Relaxed structures: GaAl6As6Sb

One point defect at a time was put into GaAl6As6Sb: As-on-Al antisite (site 2 of 6); Al-on-As antisite (site 2 of 6); As vacancy (site 3 of 6). The perfect cell has 42 atoms. Its lattice was held, and the atoms relaxed.

A neutral As-on-Al antisite (site 2 of 6) in GaAl6As6Sb (Cm), 42-atom cell, relaxed in r2SCAN:
42
Lattice="-3.7272 0 9.2274 8.8538 -6.0992 0.0006 8.8538 6.0992 0.0006" pbc="T T T"
Ga 8.845 -6.08 0.005
Ga 8.845 2.014 0.005
Sb 13.534 -2.033 1.033
Sb 4.666 -0.002 0.988
Sb 13.52 2.035 0.988
Al 3.089 -2.033 1.377
Al 11.951 0.004 1.376
Al 3.097 2.029 1.375
As 7.98 -2.033 2.296
As -0.855 0.01 2.329
As 7.998 2.023 2.33
Al 6.645 -4.061 2.717
Al 6.645 -0.005 2.717
Al 6.686 4.066 2.733
As 2.306 -2.033 3.701
As 11.157 -0.015 3.706
As 2.304 2.048 3.705
Al 9.766 -2.033 3.972
Al 0.945 0.004 3.997
Al 9.799 2.029 3.998
As 5.61 -4.077 4.941
As 5.61 0.011 4.941
As 5.633 4.066 4.963
Al 4.247 -2.033 5.234
Al 13.1 -0.002 5.236
Al 4.246 2.035 5.235
As 8.647 -2.033 6.156
As -0.041 0.004 6.255
As 8.813 2.029 6.255
Al 7.409 -4.087 6.616
Al 7.409 0.021 6.616
Al 7.455 4.066 6.629
As 3.275 -2.033 7.49
As 12.222 0.125 7.524
As 3.368 1.908 7.524
As 10.764 -2.033 7.721
Al 1.895 -0.024 7.772
Al 10.749 2.057 7.773
As 6.471 -4.049 8.899
As 6.471 -0.017 8.899
As 6.454 4.066 8.895
Ga 5.07 -2.033 9.189

A neutral As-on-Al antisite (site 2 of 6) in GaAl6As6Sb (Cm), 42-atom cell, relaxed in PBEsol:
42
Lattice="-3.7201 0 9.2175 8.8403 -6.093 0.002 8.8403 6.093 0.002" pbc="T T T"
Ga 8.828 -6.077 0.004
Ga 8.828 2.015 0.004
Sb 13.512 -2.031 1.037
Sb 4.661 -0.002 0.986
Sb 13.502 2.033 0.989
Al 3.085 -2.031 1.377
Al 11.931 0.004 1.377
Al 3.091 2.027 1.375
As 7.971 -2.031 2.291
As -0.851 0.01 2.321
As 7.989 2.021 2.323
Al 6.638 -4.057 2.716
Al 6.638 -0.005 2.716
Al 6.679 4.062 2.731
As 2.305 -2.031 3.702
As 11.141 -0.014 3.706
As 2.301 2.046 3.704
Al 9.754 -2.031 3.968
Al 0.945 0.004 3.992
Al 9.785 2.027 3.994
As 5.606 -4.073 4.94
As 5.606 0.011 4.94
As 5.631 4.062 4.959
Al 4.246 -2.031 5.229
Al 13.084 -0.005 5.229
Al 4.244 2.036 5.227
As 8.644 -2.031 6.157
As -0.043 0.003 6.247
As 8.797 2.028 6.249
Al 7.4 -4.085 6.617
Al 7.4 0.023 6.617
Al 7.446 4.062 6.629
As 3.271 -2.031 7.481
As 12.198 0.11 7.516
As 3.358 1.921 7.514
As 10.743 -2.031 7.717
Al 1.892 -0.021 7.761
Al 10.733 2.052 7.763
As 6.454 -4.046 8.892
As 6.454 -0.016 8.892
As 6.443 4.062 8.889
Ga 5.059 -2.031 9.177

A neutral Al-on-As antisite (site 2 of 6) in GaAl6As6Sb (Cm), 42-atom cell, spin-polarized, relaxed in r2SCAN:
42
Lattice="-3.7272 0 9.2274 8.8538 -6.0992 0.0006 8.8538 6.0992 0.0006" pbc="T T T"
Ga 17.655 -0.008 0.016
Ga 8.801 2.041 0.015
Sb 13.532 -2.033 0.914
Sb 4.688 -0.016 0.98
Sb 13.541 2.049 0.981
Al 11.973 0.01 1.339
Al 3.119 2.023 1.338
Al 3.09 -2.033 1.372
As -0.891 -0.011 2.338
As 7.963 2.044 2.338
As 8.012 -2.033 2.351
Al 6.655 -4.057 2.729
Al 6.655 -0.009 2.729
Al 6.614 4.066 2.721
As 2.3 -2.033 3.697
As 11.198 0.03 3.66
As 2.344 2.004 3.659
Al 9.902 -2.033 3.959
Al 0.932 0.001 3.982
Al 9.786 2.033 3.982
As 5.604 -4.071 4.945
As 5.604 0.005 4.945
As 5.618 4.066 4.964
Al 4.239 -2.033 5.237
Al 13.098 0.003 5.227
Al 4.244 2.03 5.227
As -0.042 0.001 6.249
Al 8.774 -2.033 6.274
As 8.812 2.032 6.25
Al 7.447 4.066 6.624
Al 7.352 -4.124 6.667
Al 7.352 0.057 6.667
As 3.278 -2.033 7.496
As 12.181 0.04 7.505
As 3.327 1.993 7.504
Al 10.903 -2.033 7.72
Al 1.898 -0.006 7.761
Al 10.752 2.039 7.762
As 6.42 -4.079 8.934
As 6.42 0.013 8.934
As 6.449 4.066 8.895
Ga 5.057 -2.033 9.219

A neutral Al-on-As antisite (site 2 of 6) in GaAl6As6Sb (Cm), 42-atom cell, spin-polarized, relaxed in PBEsol (doubtful):
42
Lattice="-3.7201 0 9.2175 8.8403 -6.093 0.002 8.8403 6.093 0.002" pbc="T T T"
Ga 8.777 -2.031 0.018
Ga 17.624 -0.014 0.024
Ga 8.784 2.045 0.022
Sb 13.503 -2.031 0.839
Sb 4.689 -0.021 0.983
Sb 13.529 2.052 0.985
Al 11.959 0.01 1.332
Al 3.119 2.021 1.33
Al 3.082 -2.031 1.373
As -0.9 -0.018 2.331
As 7.94 2.049 2.333
As 8.028 -2.031 2.396
Al 6.655 -4.047 2.734
Al 6.656 -0.015 2.734
Al 6.579 4.062 2.694
As 2.3 -2.031 3.703
As 11.182 0.032 3.657
As 2.342 1.999 3.655
Al 9.919 -2.031 4.023
Al 0.925 -0.003 3.976
Al 9.766 2.034 3.978
As 5.603 -4.067 4.943
As 5.603 0.005 4.943
As 5.598 4.062 4.946
Al 4.243 -2.031 5.241
Al 13.082 0.012 5.217
Al 4.242 2.019 5.215
As -0.047 -0.005 6.242
As 8.793 2.036 6.244
Al 8.706 -2.031 6.309
Al 7.433 4.062 6.606
Al 7.345 -4.13 6.672
Al 7.345 0.068 6.672
As 3.284 -2.031 7.504
As 12.171 0.051 7.495
As 3.33 1.98 7.493
Al 10.908 -2.031 7.624
Al 1.894 -0.011 7.75
Al 10.734 2.042 7.752
As 6.399 -4.082 8.936
As 6.399 0.02 8.936
As 6.436 4.062 8.881

A neutral As vacancy (site 3 of 6) in GaAl6As6Sb (Cm), 42-atom cell, spin-polarized, relaxed in r2SCAN:
41
Lattice="-3.7272 0 9.2274 8.8538 -6.0992 0.0006 8.8538 6.0992 0.0006" pbc="T T T"
Sb 4.662 -0.001 0.969
Sb 13.516 2.034 0.969
Al 3.047 -2.033 1.223
Sb 13.654 -2.033 1.225
Al 11.979 -0.034 1.378
Al 3.125 2.067 1.377
As 8.002 -2.033 2.339
As -0.878 -0.027 2.349
As 7.976 2.06 2.35
Al 6.658 -4.07 2.705
Al 6.658 0.004 2.705
Al 6.695 4.066 3.224
As 2.303 -2.033 3.607
As 11.192 -0.022 3.707
As 2.338 2.055 3.706
Al 9.801 -2.033 4.04
Al 0.957 0.019 3.97
Al 9.811 2.014 3.971
As 5.648 -4.062 4.956
As 5.648 -0.004 4.956
Al 4.222 -2.033 5.192
Al 13.107 0.023 5.261
Al 4.253 2.01 5.26
As -0.071 -0.012 6.203
As 8.782 2.045 6.204
Al 7.284 4.066 6.165
As 8.84 -2.033 6.335
Al 7.458 -4.067 6.641
Al 7.458 0.001 6.641
As 3.278 -2.033 7.475
As 12.119 0.002 7.512
As 3.266 2.031 7.512
Al 1.865 -0.024 7.738
Al 10.719 2.058 7.738
Al 10.769 -2.033 7.9
As 6.428 4.066 8.65
As 6.456 -4.071 8.913
As 6.456 0.005 8.913
Ga 5.084 -2.033 9.202
Ga 13.927 -0.032 9.209
Ga 5.073 2.065 9.208

A neutral As vacancy (site 3 of 6) in GaAl6As6Sb (Cm), 42-atom cell, spin-polarized, relaxed in PBEsol:
41
Lattice="-3.7201 0 9.2175 8.8403 -6.093 0.002 8.8403 6.093 0.002" pbc="T T T"
Sb 4.665 0.008 0.963
Sb 13.505 2.023 0.965
Al 3.056 -2.031 1.209
Sb 13.639 -2.031 1.231
Al 11.953 -0.036 1.381
Al 3.113 2.067 1.379
As 7.994 -2.031 2.332
As 7.948 2.079 2.366
As 7.948 6.045 2.366
Al 6.654 -4.067 2.709
Al 6.654 0.005 2.709
Al 6.619 4.062 3.286
As 2.306 -2.031 3.591
As 11.185 -0.029 3.715
As 2.345 2.06 3.713
Al 9.784 -2.031 4.042
Al 0.962 0.018 3.965
Al 9.802 2.013 3.967
As 5.636 -4.069 4.952
As 5.636 0.007 4.952
Al 4.218 -2.031 5.18
Al 13.154 -0.058 5.221
Al 4.313 2.089 5.219
As -0.079 -0.016 6.194
As 8.762 2.047 6.196
Al 7.259 4.062 6.198
As 8.82 -2.031 6.341
Al 7.439 -4.065 6.64
Al 7.439 0.003 6.64
As 3.276 -2.031 7.464
As 12.118 -0.009 7.47
As 3.277 2.04 7.468
Al 1.87 -0.017 7.717
Al 10.711 2.048 7.719
Al 10.761 -2.031 7.893
As 6.407 4.062 8.648
As 6.433 -4.076 8.913
As 6.433 0.014 8.913
Ga 5.076 -2.031 9.191
Ga 13.881 -0.037 9.209
Ga 5.041 2.068 9.207
